Relaxed structures: MgCd3Te4

The Mg and Cd atoms of MgCd3Te4 were arranged in different patterns on the sites that they share. All patterns used one cell of 16 atoms with 8 of these sites, and the atoms and the lattice relaxed.

MgCd3Te4 (Pm), relaxed in PBEsol (VASP):
{"group": "Pm", "cell": {"a": 7.497, "b": 4.582, "c": 7.925, "beta": 90.01}, "sites": [["Cd", "1a", 0.0007, 0, 0.6663], ["Cd", "1b", 0.0015, 0.5, 0.1678], ["Cd", "1b", 0.4995, 0.5, 0.8337], ["Mg", "1a", 0.4988, 0, 0.3321], ["Te", "1a", 0.376, 0, 0.6642], ["Te", "1a", 0.8715, 0, 0.3331], ["Te", "1b", 0.3768, 0.5, 0.169], ["Te", "1b", 0.8753, 0.5, 0.8338]]}

MgCd3Te4 (Cm), Cm order with 46% unlike pairs, relaxed in PBEsol (VASP):
{"group": "Cm", "cell": {"a": 15.002, "b": 9.154, "c": 10.911, "beta": 133.39}, "sites": [["Cd", "2a", 0.333, 0, 0.6657], ["Cd", "2a", 0.4153, 0.5, 0.3313], ["Cd", "4b", 0.0828, 0.2499, 0.1661], ["Cd", "4b", 0.166, 0.251, 0.8323], ["Mg", "2a", 0.3333, 0.5, 0.6667], ["Mg", "2a", 0.4169, 0, 0.3333], ["Te", "2a", 0.1454, 0, 0.6654], ["Te", "2a", 0.1455, 0.5, 0.6635], ["Te", "2a", 0.2296, 0.5, 0.3351], ["Te", "2a", 0.2304, 0, 0.3324], ["Te", "4b", 0.3953, 0.2483, 0.1666], ["Te", "4b", 0.4781, 0.2515, 0.8318]]}

MgCd3Te4 (P1), Cm order with 42% unlike pairs, relaxed in PBEsol (VASP):
16
Lattice="-7.4974 4.5761 0.012 7.4981 4.5772 0.0089 -0.0005 -4.5681 -7.9449" pbc="T T T"
Cd -0.011 -2.286 -6.619
Te -2.817 2.281 -6.607
Cd -0.005 2.305 -6.617
Te 4.671 2.311 -6.624
Mg -3.738 -0.001 -5.293
Te 0.935 0.006 -5.294
Cd 3.751 0.007 -5.3
Te 0.964 4.583 -5.284
Te 4.672 4.595 -2.652
Cd -0.011 -0.002 -2.646
Te -2.816 4.565 -2.634
Cd -0.004 4.589 -2.645
Mg -3.738 2.283 -1.321
Te 0.935 2.291 -1.322
Cd 3.751 2.291 -1.328
Te 0.965 6.867 -1.312

MgCd3Te4 (Cc), relaxed in PBEsol (VASP):
{"group": "Cc", "cell": {"a": 9.154, "b": 15.857, "c": 8.783, "beta": 121.34}, "sites": [["Cd", "4a", 0.1256, 0.2911, 0.5008], ["Cd", "4a", 0.374, 0.0421, 0.4995], ["Cd", "4a", 0.3752, 0.4582, 0.0003], ["Mg", "4a", 0.1237, 0.2085, 0.0002], ["Te", "4a", 0.0621, 0.4581, 0.3747], ["Te", "4a", 0.0627, 0.0429, 0.8759], ["Te", "4a", 0.3108, 0.2909, 0.8759], ["Te", "4a", 0.3124, 0.209, 0.3723]]}
